Relaxed structures: TaW3S4Te4

In TaW3S4Te4, every Ta atom was replaced by V, Nb or Re. Each began in the structure of TaW3S4Te4, and the atoms and the lattice relaxed within its symmetry.

VW3S4Te4 (Pm), relaxed in r2SCAN+D3(BJ) (VASP):
{"group": "Pm", "cell": {"a": 5.782, "b": 3.342, "c": 13.515, "beta": 90.29}, "sites": [["S", "1a", 0.1708, 0, 0.3762], ["S", "1a", 0.8198, 0, 0.643], ["S", "1b", 0.3373, 0.5, 0.846], ["S", "1b", 0.6736, 0.5, 0.3767], ["Te", "1a", 0.1709, 0, 0.1266], ["Te", "1a", 0.8281, 0, 0.883], ["Te", "1b", 0.3312, 0.5, 0.6019], ["Te", "1b", 0.6675, 0.5, 0.127], ["V", "1b", 0.6647, 0.5, 0.7416], ["W", "1a", 0.1614, 0, 0.7426], ["W", "1a", 0.8374, 0, 0.2672], ["W", "1b", 0.3375, 0.5, 0.2682]]}

VW3S4Te4 (Pm), relaxed in rev-vdW-DF2 (VASP):
{"group": "Pm", "cell": {"a": 5.785, "b": 3.333, "c": 13.53, "beta": 90.28}, "sites": [["S", "1a", 0.1696, 0, 0.3775], ["S", "1a", 0.8207, 0, 0.6416], ["S", "1b", 0.3377, 0.5, 0.8478], ["S", "1b", 0.6727, 0.5, 0.378], ["Te", "1a", 0.17, 0, 0.125], ["Te", "1a", 0.8296, 0, 0.8845], ["Te", "1b", 0.334, 0.5, 0.6], ["Te", "1b", 0.6664, 0.5, 0.1254], ["V", "1b", 0.6632, 0.5, 0.7414], ["W", "1a", 0.1628, 0, 0.743], ["W", "1a", 0.8366, 0, 0.2673], ["W", "1b", 0.3367, 0.5, 0.2685]]}

NbW3S4Te4 (Pm), relaxed in r2SCAN+D3(BJ) (VASP):
{"group": "Pm", "cell": {"a": 5.838, "b": 3.356, "c": 13.603, "beta": 90.31}, "sites": [["Nb", "1b", 0.6646, 0.5, 0.2593], ["S", "1a", 0.1672, 0, 0.6242], ["S", "1a", 0.834, 0, 0.3658], ["S", "1b", 0.3239, 0.5, 0.1526], ["S", "1b", 0.6701, 0.5, 0.6238], ["Te", "1a", 0.1735, 0, 0.8709], ["Te", "1a", 0.8353, 0, 0.1118], ["Te", "1b", 0.3283, 0.5, 0.4009], ["Te", "1b", 0.6699, 0.5, 0.8704], ["W", "1a", 0.1594, 0, 0.2576], ["W", "1a", 0.837, 0, 0.7319], ["W", "1b", 0.3368, 0.5, 0.7308]]}

NbW3S4Te4 (Pm), relaxed in rev-vdW-DF2 (VASP):
{"group": "Pm", "cell": {"a": 5.835, "b": 3.355, "c": 13.599, "beta": 90.3}, "sites": [["Nb", "1b", 0.6648, 0.5, 0.2593], ["S", "1a", 0.1665, 0, 0.623], ["S", "1a", 0.8346, 0, 0.3672], ["S", "1b", 0.3249, 0.5, 0.1506], ["S", "1b", 0.6696, 0.5, 0.6226], ["Te", "1a", 0.1729, 0, 0.8727], ["Te", "1a", 0.8354, 0, 0.1105], ["Te", "1b", 0.3292, 0.5, 0.4022], ["Te", "1b", 0.6691, 0.5, 0.8722], ["W", "1a", 0.1604, 0, 0.2572], ["W", "1a", 0.8364, 0, 0.7319], ["W", "1b", 0.3362, 0.5, 0.7307]]}

ReW3S4Te4 (Pm), relaxed in r2SCAN+D3(BJ) (VASP):
{"group": "Pm", "cell": {"a": 5.77, "b": 3.327, "c": 13.604, "beta": 90.26}, "sites": [["Re", "1b", 0.6391, 0.5, 0.7437], ["S", "1a", 0.168, 0, 0.3743], ["S", "1a", 0.833, 0, 0.6455], ["S", "1b", 0.3327, 0.5, 0.8571], ["S", "1b", 0.6706, 0.5, 0.3749], ["Te", "1a", 0.1679, 0, 0.1256], ["Te", "1a", 0.8337, 0, 0.879], ["Te", "1b", 0.3295, 0.5, 0.5976], ["Te", "1b", 0.6655, 0.5, 0.1258], ["W", "1a", 0.1901, 0, 0.7447], ["W", "1a", 0.8347, 0, 0.2656], ["W", "1b", 0.3351, 0.5, 0.2663]]}

ReW3S4Te4 (Pm), relaxed in rev-vdW-DF2 (VASP):
{"group": "Pm", "cell": {"a": 5.767, "b": 3.323, "c": 13.627, "beta": 90.24}, "sites": [["Re", "1b", 0.6381, 0.5, 0.7437], ["S", "1a", 0.1673, 0, 0.3753], ["S", "1a", 0.8343, 0, 0.6445], ["S", "1b", 0.3332, 0.5, 0.8596], ["S", "1b", 0.67, 0.5, 0.3759], ["Te", "1a", 0.1673, 0, 0.1238], ["Te", "1a", 0.8348, 0, 0.8808], ["Te", "1b", 0.3296, 0.5, 0.5956], ["Te", "1b", 0.6649, 0.5, 0.1241], ["W", "1a", 0.1919, 0, 0.7451], ["W", "1a", 0.8341, 0, 0.2654], ["W", "1b", 0.3346, 0.5, 0.2662]]}
